Crystal record: Mn4O3F9 (C2)

The starting structure is that of V4O3F9 (C2), with V replaced by Mn.

VASP relaxed the atoms and the lattice in PBE+U, with PBE PAW potentials (O, F, Mn_pv), a 520 eV cutoff, Gaussian smearing of 0.05 eV, U = 3.9 eV on Mn d and 5×5×3 k-points along the computed cell's own vectors. r2SCAN was run once at that geometry, with no U, from the same starting spins. The spins are collinear and spin–orbit coupling is left out, so no moment has an orbital part. An atom's moment is the part within a sphere round it, so the atoms' moments needn't add up to the cell's. In a test, such moments on V to Ni lay typically 0.2 to 0.4 μB from measured ordered moments. In a test, a search of spin orders like the one below ended with antiparallel spins for three in four known antiferromagnets, and with parallel ones for seven in eight ferromagnets.

Computing times, on virtual CPUs of a shared server
Method | k-points | Work | Runs | Total CPU time
PBE+U (VASP) | 5×5×3 | 1 cell of 16 atoms, relaxed | 6 | 3.6 h
r2SCAN (VASP) | 5×5×3 | 1 cell of 16 atoms, fixed geometry | 1 | 94 min
A total includes any relaxation, mostly from another method's geometry, and further runs for band edges, spin states, other properties or references, whose cells and meshes can differ.

In a metal, r2SCAN tends to overstate moments. The PBE+U formation energy is against the pure elements, each relaxed by the same method but with no U on Mn. It includes the fitted corrections of Wang et al. (2021) that the Materials Project uses: −0.687 eV for each O, −0.462 eV for each F and −1.668 eV for each Mn. In a test on known compounds, such values lay typically 0.05 eV per atom from measured enthalpies, and over 0.18 in one case of ten. It doesn't show whether the crystal is stable against other compounds.

Property | Method and value
Net spin moment of the 16-atom cell | PBE+U gives 13.00 μB, r2SCAN gives 13.00 μB
Formation energy | PBE+U gives −2.299 eV/atom
Volume | PBE+U gives 12.26 Å³ per atom

In PBE+U the state given has antiparallel spins that don't cancel, and no gap or one of under 0.1 eV. Its spins started with sizes of 5 μB on Mn. The crystal was first relaxed from a start with parallel spins, and two other patterns of signs were then tried at that geometry. The first state is the one given. The nearest other had antiparallel spins that don't cancel, with a net moment of 5.76 μB for this cell, and lay 78 meV per atom of Mn above it. An order that wasn't tried may lie lower. The relaxation kept the symmetry of the atoms and their starting spins. Any distortions of under 0.02 Å were then averaged out.

The crystal is monoclinic, C2 (No. 5), with a = 9.330 Å, b = 5.035 Å, c = 8.746 Å, β = 107.3°. These and the sites are of the conventional cell, and the computed one has 16 atoms.

Element | Site | Position | Spin moment in PBE+U (μB) | Spin moment in r2SCAN (μB)
O | 2b | 0, 0.7878, 1/2 | −0.34 | −0.10
O | 4c | 0.0025, 0.8065, 0.1972 | −0.46 | −0.22
F | 4c | 0.0052, 0.3384, 0.3289 | −0.01 | 0.01
F | 4c | 0.2507, 0.0067, 0.7343 | −0.01 | 0.02
F | 4c | 0.2521, 0.4515, 0.5663 | −0.02 | 0.02
F | 4c | 0.2577, 0.8974, 0.0596 | 0.00 | 0.03
F | 2a | 0, 0.2145, 0 | −0.01 | −0.01
Mn | 4c | 0.1163, 0.6481, 0.3829 | 3.29 | 3.01
Mn | 4c | 0.1202, 0.1003, 0.8625 | 3.85 | 3.56